Relaxed structures: MgHgS2

In MgHgS2, one Mg atom in 7 was replaced by Li or Ga. All runs used one cell of 28 atoms, in which the atoms and the lattice relaxed.

Li substituting for Mg in MgHgS2 (R3m), 1 in 7, relaxed in LDA (VASP):
{"group": "R3", "cell": {"a": 10.66, "c": 19.639}, "sites": [["Hg", "3a", 0, 0, 0.7155], ["Hg", "9b", 0.0446, 0.2322, 0.3811], ["Hg", "9b", 0.1421, 0.7133, 0.7207], ["Li", "3a", 0, 0, 0.2086], ["Mg", "9b", 0.0495, 0.2399, 0.8779], ["Mg", "9b", 0.1406, 0.714, 0.2111], ["S", "3a", 0, 0, 0.3304], ["S", "3a", 0, 0, 0.8432], ["S", "9b", 0.0462, 0.2359, 0.0024], ["S", "9b", 0.0469, 0.2375, 0.5094], ["S", "9b", 0.1419, 0.7143, 0.3356], ["S", "9b", 0.1449, 0.714, 0.8458]]}

Ga substituting for Mg in MgHgS2 (R3m), 1 in 7, relaxed in LDA (VASP) (doubtful):
{"group": "R3", "cell": {"a": 10.789, "c": 19.536}, "sites": [["Ga", "3a", 0, 0, 0.2152], ["Hg", "3a", 0, 0, 0.7149], ["Hg", "9b", 0.0512, 0.2405, 0.3815], ["Hg", "9b", 0.1479, 0.7158, 0.7119], ["Mg", "9b", 0.0473, 0.2398, 0.8786], ["Mg", "9b", 0.146, 0.7201, 0.2133], ["S", "3a", 0, 0, 0.3319], ["S", "3a", 0, 0, 0.8454], ["S", "9b", 0.0505, 0.2424, 0.0023], ["S", "9b", 0.0523, 0.2383, 0.5111], ["S", "9b", 0.1407, 0.7115, 0.337], ["S", "9b", 0.1546, 0.711, 0.845]]}
